Relaxed structures: VTi5C6

Biaxial strain was applied to VTi5C6 in the (100) plane. Positive strain is tensile. Indices refer to the conventional cell of the ordered crystal (C2/m). On the cubic axes of the simpler crystal in which Ti and V aren't told apart, (100) is of the type {111}. The atoms and the rest of the lattice relaxed, so that the only stress is the imposed one.

VTi5C6 (C2/m), -0.75% biaxial strain in the (100) plane, relaxed in r2SCAN (VASP):
{"group": "C2/m", "cell": {"a": 5.277, "b": 9.053, "c": 5.226, "beta": 109.26}, "sites": [["C", "4i", 0.2462, 0, 0.7527], ["C", "8j", 0.2464, 0.1644, 0.2464], ["Ti", "2d", 0, 0.5, 0.5], ["Ti", "4g", 0, 0.3334, 0], ["Ti", "4h", 0, 0.167, 0.5], ["V", "2a", 0, 0, 0]]}

VTi5C6 (C2/m), -0.75% biaxial strain in the (100) plane, relaxed in PBEsol (VASP):
{"group": "C2/m", "cell": {"a": 5.235, "b": 8.976, "c": 5.182, "beta": 109.25}, "sites": [["C", "4i", 0.2464, 0, 0.7526], ["C", "8j", 0.2465, 0.1645, 0.2464], ["Ti", "2d", 0, 0.5, 0.5], ["Ti", "4g", 0, 0.3335, 0], ["Ti", "4h", 0, 0.1672, 0.5], ["V", "2a", 0, 0, 0]]}

VTi5C6 (C2/m), +0.75% biaxial strain in the (100) plane, relaxed in r2SCAN (VASP):
{"group": "C2/m", "cell": {"a": 5.25, "b": 9.19, "c": 5.305, "beta": 109.67}, "sites": [["C", "4i", 0.2462, 0, 0.7528], ["C", "8j", 0.2465, 0.1644, 0.2464], ["Ti", "2d", 0, 0.5, 0.5], ["Ti", "4g", 0, 0.3336, 0], ["Ti", "4h", 0, 0.167, 0.5], ["V", "2a", 0, 0, 0]]}

VTi5C6 (C2/m), +0.75% biaxial strain in the (100) plane, relaxed in PBEsol (VASP):
{"group": "C2/m", "cell": {"a": 5.203, "b": 9.112, "c": 5.26, "beta": 109.68}, "sites": [["C", "4i", 0.2463, 0, 0.7528], ["C", "8j", 0.2466, 0.1645, 0.2464], ["Ti", "2d", 0, 0.5, 0.5], ["Ti", "4g", 0, 0.3337, 0], ["Ti", "4h", 0, 0.1673, 0.5], ["V", "2a", 0, 0, 0]]}

VTi5C6 (C2/m), +1.5% biaxial strain in the (100) plane, relaxed in r2SCAN (VASP):
{"group": "C2/m", "cell": {"a": 5.238, "b": 9.258, "c": 5.345, "beta": 109.88}, "sites": [["C", "4i", 0.2462, 0, 0.7529], ["C", "8j", 0.2466, 0.1644, 0.2464], ["Ti", "2d", 0, 0.5, 0.5], ["Ti", "4g", 0, 0.3337, 0], ["Ti", "4h", 0, 0.1671, 0.5], ["V", "2a", 0, 0, 0]]}

VTi5C6 (C2/m), +1.5% biaxial strain in the (100) plane, relaxed in PBEsol (VASP):
{"group": "C2/m", "cell": {"a": 5.188, "b": 9.18, "c": 5.3, "beta": 109.9}, "sites": [["C", "4i", 0.2463, 0, 0.7528], ["C", "8j", 0.2467, 0.1645, 0.2464], ["Ti", "2d", 0, 0.5, 0.5], ["Ti", "4g", 0, 0.3338, 0], ["Ti", "4h", 0, 0.1673, 0.5], ["V", "2a", 0, 0, 0]]}

VTi5C6 (C2/m), +1.5% biaxial strain in the (100) plane, other dimensions held, relaxed in r2SCAN (VASP):
{"group": "C2/m", "cell": {"a": 5.272, "b": 9.258, "c": 5.345, "beta": 109.73}, "sites": [["C", "4i", 0.2462, 0, 0.7529], ["C", "8j", 0.2466, 0.1644, 0.2464], ["Ti", "2d", 0, 0.5, 0.5], ["Ti", "4g", 0, 0.3336, 0], ["Ti", "4h", 0, 0.167, 0.5], ["V", "2a", 0, 0, 0]]}

VTi5C6 (C2/m), +1.5% biaxial strain in the (100) plane, other dimensions held, relaxed in PBEsol (VASP):
{"group": "C2/m", "cell": {"a": 5.227, "b": 9.18, "c": 5.3, "beta": 109.73}, "sites": [["C", "4i", 0.2463, 0, 0.7528], ["C", "8j", 0.2466, 0.1645, 0.2464], ["Ti", "2d", 0, 0.5, 0.5], ["Ti", "4g", 0, 0.3337, 0], ["Ti", "4h", 0, 0.1672, 0.5], ["V", "2a", 0, 0, 0]]}
